Relaxed structures: KAgSe

In KAgSe, a fraction x of the K atoms was replaced by Rb. Every composition used one cell of 12 atoms with 4 of these sites, and the atoms and the lattice relaxed.

KAgSe (P4/nmm), relaxed in r2SCAN+rVV10:
{"group": "P4/nmm", "origin": 2, "cell": {"a": 4.463, "c": 7.643}, "sites": [["Ag", "2a", 0.25, 0.75, 0], ["K", "2c", 0.25, 0.25, 0.6599], ["Se", "2c", 0.25, 0.25, 0.2192]]}

RbK3Ag4Se4 (I4mm), relaxed in PBEsol:
{"group": "I4mm", "cell": {"a": 6.319, "c": 15.411}, "sites": [["Ag", "8c", 0.2407, 0.2407, 0.7495], ["K", "2a", 0, 0, 0.4116], ["K", "4b", 0, 0.5, 0.083], ["Rb", "2a", 0, 0, 0.9282], ["Se", "2a", 0, 0, 0.1514], ["Se", "2a", 0, 0, 0.6369], ["Se", "4b", 0, 0.5, 0.354]]}

RbK3Ag4Se4 (I4mm), relaxed in r2SCAN:
{"group": "I4mm", "cell": {"a": 6.426, "c": 15.498}, "sites": [["Ag", "8c", 0.2393, 0.2393, 0.7495], ["K", "2a", 0, 0, 0.4106], ["K", "4b", 0, 0.5, 0.0828], ["Rb", "2a", 0, 0, 0.929], ["Se", "2a", 0, 0, 0.1515], ["Se", "2a", 0, 0, 0.6347], ["Se", "4b", 0, 0.5, 0.3553]]}

KRbAg2Se2 (P4mm), relaxed in HSE06:
{"group": "P4mm", "cell": {"a": 4.597, "c": 7.864}, "sites": [["Ag", "2c", 0, 0.5, 0.0023], ["K", "1b", 0.5, 0.5, 0.3293], ["Rb", "1a", 0, 0, 0.6571], ["Se", "1a", 0, 0, 0.2107], ["Se", "1b", 0.5, 0.5, 0.7985]]}

KRb3Ag4Se4 (I4mm), relaxed in PBEsol:
{"group": "I4mm", "cell": {"a": 6.39, "c": 15.652}, "sites": [["Ag", "8c", 0.2407, 0.2407, 0.7507], ["K", "2a", 0, 0, 0.407], ["Rb", "2a", 0, 0, 0.9257], ["Rb", "4b", 0, 0.5, 0.0796], ["Se", "2a", 0, 0, 0.1566], ["Se", "2a", 0, 0, 0.6436], ["Se", "4b", 0, 0.5, 0.3525]]}

KRb3Ag4Se4 (I4mm), relaxed in r2SCAN:
{"group": "I4mm", "cell": {"a": 6.513, "c": 15.722}, "sites": [["Ag", "8c", 0.2391, 0.2391, 0.7507], ["K", "2a", 0, 0, 0.4056], ["Rb", "2a", 0, 0, 0.927], ["Rb", "4b", 0, 0.5, 0.0798], ["Se", "2a", 0, 0, 0.1568], ["Se", "2a", 0, 0, 0.6414], ["Se", "4b", 0, 0.5, 0.3534]]}

RbAgSe (P4/nmm), relaxed in r2SCAN+rVV10:
{"group": "P4/nmm", "origin": 2, "cell": {"a": 4.583, "c": 7.837}, "sites": [["Ag", "2a", 0.25, 0.75, 0], ["Rb", "2c", 0.25, 0.25, 0.6586], ["Se", "2c", 0.25, 0.25, 0.2038]]}
